Relaxed structures: TiNbSi2

In TiNbSi2, one Nb atom in 8 was replaced by Mo or Ta. All runs used one cell of 32 atoms, in which the atoms and the lattice relaxed.

Mo substituting for Nb in TiNbSi2 (Immm), 1 in 8, relaxed in PBE (VASP):
{"group": "Fmmm", "cell": {"a": 9.079, "b": 14.22, "c": 15.065}, "sites": [["Mo", "4a", 0, 0, 0], ["Nb", "4b", 0, 0, 0.5], ["Nb", "8h", 0, 0.2484, 0], ["Nb", "16k", 0.25, 0.1247, 0.25], ["Si", "16j", 0.25, 0.25, 0.1224], ["Si", "16m", 0, 0.1224, 0.1267], ["Si", "16m", 0, 0.126, 0.3733], ["Si", "16n", 0.2443, 0, 0.1225], ["Ti", "8c", 0, 0.25, 0.25], ["Ti", "8i", 0, 0, 0.2528], ["Ti", "16o", 0.2499, 0.1245, 0]]}

Ta substituting for Nb in TiNbSi2 (Immm), 1 in 8, relaxed in PBE (VASP):
{"group": "Fmmm", "cell": {"a": 9.101, "b": 14.277, "c": 15.067}, "sites": [["Nb", "4b", 0, 0, 0.5], ["Nb", "8h", 0, 0.2499, 0.5], ["Nb", "16k", 0.25, 0.1249, 0.25], ["Si", "16j", 0.25, 0.25, 0.1228], ["Si", "16m", 0, 0.1249, 0.1273], ["Si", "16m", 0, 0.125, 0.3728], ["Si", "16n", 0.2493, 0, 0.3774], ["Ta", "4a", 0, 0, 0], ["Ti", "8c", 0, 0.25, 0.25], ["Ti", "8i", 0, 0, 0.2501], ["Ti", "16o", 0.2495, 0.1249, 0]]}
